Relaxed structures: Nb2W

In Nb2W, a fraction x of the W atoms was replaced by Ta. Every composition used one cell of 12 atoms with 4 of these sites, and the atoms and the lattice relaxed.

Nb2W (C2/m), relaxed in PBEsol (our DFT code):
{"group": "C2/m", "cell": {"a": 4.542, "b": 4.55, "c": 5.372, "beta": 114.84}, "sites": [["Nb", "4i", 0.1627, 0.5, 0.3254], ["W", "2a", 0, 0, 0]]}

Nb8TaW3 (C2/m), relaxed in r2SCAN (our DFT code):
{"group": "C2/m", "cell": {"a": 9.24, "b": 9.181, "c": 5.425, "beta": 114.91}, "sites": [["Nb", "4i", 0.167, 0.5, 0.6765], ["Nb", "4i", 0.1699, 0, 0.6716], ["Nb", "8j", 0.0815, 0.2523, 0.3257], ["Ta", "2a", 0, 0, 0], ["W", "2b", 0, 0.5, 0], ["W", "4e", 0.25, 0.25, 0]]}

Nb8TaW3 (C2/m), relaxed in TM (VASP):
{"group": "C2/m", "cell": {"a": 9.192, "b": 9.178, "c": 5.409, "beta": 114.99}, "sites": [["Nb", "4i", 0.1667, 0.5, 0.6752], ["Nb", "4i", 0.1698, 0, 0.6711], ["Nb", "8j", 0.0817, 0.2521, 0.3268], ["Ta", "2a", 0, 0, 0], ["W", "2b", 0, 0.5, 0], ["W", "4e", 0.25, 0.25, 0]]}

Nb4TaW (P2/m), relaxed in PBEsol (our DFT code):
{"group": "P2/m", "cell": {"a": 4.585, "b": 4.588, "c": 5.396, "beta": 114.99}, "sites": [["Nb", "2m", 0.3353, 0, 0.6706], ["Nb", "2n", 0.1648, 0.5, 0.3293], ["Ta", "1a", 0, 0, 0], ["W", "1e", 0.5, 0.5, 0]]}

Nb4TaW (P2/m), relaxed in r2SCAN (our DFT code):
{"group": "P2/m", "cell": {"a": 4.644, "b": 4.607, "c": 5.439, "beta": 114.99}, "sites": [["Nb", "2m", 0.3359, 0, 0.6715], ["Nb", "2n", 0.1642, 0.5, 0.3283], ["Ta", "1a", 0, 0, 0], ["W", "1e", 0.5, 0.5, 0]]}

Nb4TaW (P2/m), relaxed in TM (VASP):
{"group": "P2/m", "cell": {"a": 4.616, "b": 4.607, "c": 5.425, "beta": 115.08}, "sites": [["Nb", "2m", 0.3355, 0, 0.6708], ["Nb", "2n", 0.1644, 0.5, 0.329], ["Ta", "1a", 0, 0, 0], ["W", "1e", 0.5, 0.5, 0]]}

Nb4TaW (P2/m), relaxed in HSE06 (our DFT code):
{"group": "P2/m", "cell": {"a": 4.66, "b": 4.566, "c": 5.421, "beta": 114.91}, "sites": [["Nb", "2m", 0.336, 0, 0.6718], ["Nb", "2n", 0.1644, 0.5, 0.3285], ["Ta", "1a", 0, 0, 0], ["W", "1e", 0.5, 0.5, 0]]}

Nb8Ta3W (C2/m), relaxed in r2SCAN (our DFT code):
{"group": "C2/m", "cell": {"a": 9.311, "b": 9.28, "c": 5.457, "beta": 115.05}, "sites": [["Nb", "4i", 0.165, 0.5, 0.6715], ["Nb", "4i", 0.169, 0, 0.6654], ["Nb", "8j", 0.083, 0.2529, 0.332], ["Ta", "2a", 0, 0, 0], ["Ta", "4e", 0.25, 0.25, 0], ["W", "2b", 0, 0.5, 0]]}

Nb8Ta3W (C2/m), relaxed in TM (VASP):
{"group": "C2/m", "cell": {"a": 9.273, "b": 9.259, "c": 5.443, "beta": 115.15}, "sites": [["Nb", "4i", 0.1649, 0.5, 0.6705], ["Nb", "4i", 0.1689, 0, 0.6656], ["Nb", "8j", 0.0831, 0.2527, 0.3322], ["Ta", "2a", 0, 0, 0], ["Ta", "4e", 0.25, 0.25, 0], ["W", "2b", 0, 0.5, 0]]}

Nb2Ta (C2/m), relaxed in PBEsol (our DFT code):
{"group": "C2/m", "cell": {"a": 4.632, "b": 4.623, "c": 5.428, "beta": 115.02}, "sites": [["Nb", "4i", 0.1678, 0.5, 0.3362], ["Ta", "2a", 0, 0, 0]]}

Nb2Ta (C2/m), relaxed in TM (VASP):
{"group": "C2/m", "cell": {"a": 4.654, "b": 4.65, "c": 5.463, "beta": 115.15}, "sites": [["Nb", "4i", 0.1679, 0.5, 0.336], ["Ta", "2a", 0, 0, 0]]}
